Relaxed structures: Ti3TaNi2Al6

Films of Ti3TaNi2Al6 with (100) faces were cut to different thicknesses. Each has the bulk's composition, and bare surfaces. Indices refer to the conventional cell of the ordered crystal (P2/m). The in-plane lattice was held at the bulk's, and all atoms relaxed.

The (100) surface of Ti3TaNi2Al6 (P2/m), 6.7 Å film, relaxed in PBEsol (VASP):
12
Lattice="2.8952 0 0 0 8.9529 0 0 0 17.8362" pbc="T T F"
Al 0 1.062 6.43
Ni 1.448 7.966 6.437
Al 0 5.919 6.456
Ti 1.448 3.469 7.16
Al 0 7.974 8.316
Ta 1.448 1.284 8.918
Ti 1.448 5.76 8.918
Al 0 3.547 9.52
Ti 1.448 8.052 10.677
Al 0 1.506 11.406
Ni 1.448 3.555 11.399
Al 0 5.602 11.381

The (100) surface of Ti3TaNi2Al6 (P2/m), 13.5 Å film, relaxed in PBEsol (VASP):
24
Lattice="2.8952 0 0 0 8.9529 0 0 0 24.5832" pbc="T T F"
Al 0 1.113 6.378
Ni 1.448 8.044 6.446
Al 0 6.011 6.462
Ti 1.448 3.564 7.103
Al 0 8.044 8.326
Ta 1.448 1.374 8.861
Ti 1.448 5.835 8.979
Al 0 3.634 9.445
Ti 1.448 8.122 10.733
Al 0 1.547 11.25
Ni 1.448 3.629 11.387
Al 0 5.729 11.428
Ni 1.448 1.507 13.196
Al 0 8.36 13.155
Al 0 3.589 13.333
Ti 1.448 5.967 13.85
Al 0 1.501 15.138
Ti 1.448 8.254 15.605
Ta 1.448 3.762 15.722
Al 0 6.045 16.257
Ti 1.448 1.572 17.48
Ni 1.448 6.044 18.137
Al 0 8.077 18.122
Al 0 4.023 18.205

The (100) surface of Ti3TaNi2Al6 (P2/m), 20.2 Å film, relaxed in PBEsol (VASP):
36
Lattice="2.8952 0 0 0 8.9529 0 0 0 31.3303" pbc="T T F"
Al 0 1.204 6.368
Al 0 6.108 6.447
Ni 1.448 8.138 6.444
Ti 1.448 3.651 7.08
Al 0 8.135 8.326
Ta 1.448 1.464 8.856
Ti 1.448 5.924 8.952
Al 0 3.726 9.416
Ti 1.448 8.213 10.74
Al 0 1.637 11.243
Ni 1.448 3.716 11.348
Al 0 5.812 11.389
Ni 1.448 1.613 13.193
Al 0 8.47 13.175
Al 0 3.673 13.289
Ti 1.448 6.062 13.797
Al 0 1.574 15.143
Ta 1.448 3.852 15.665
Ti 1.448 8.328 15.665
Al 0 6.129 16.188
Ti 1.448 1.642 17.533
Al 0 4.03 18.041
Ni 1.448 6.091 18.137
Al 0 8.187 18.155
Al 0 1.892 19.941
Ni 1.448 3.988 19.982
Al 0 6.066 20.088
Ti 1.448 8.443 20.591
Al 0 3.978 21.915
Ti 1.448 1.78 22.378
Ta 1.448 6.24 22.474
Al 0 8.521 23.005
Ti 1.448 4.053 24.25
Al 0 1.596 24.883
Ni 1.448 8.519 24.886
Al 0 6.5 24.962
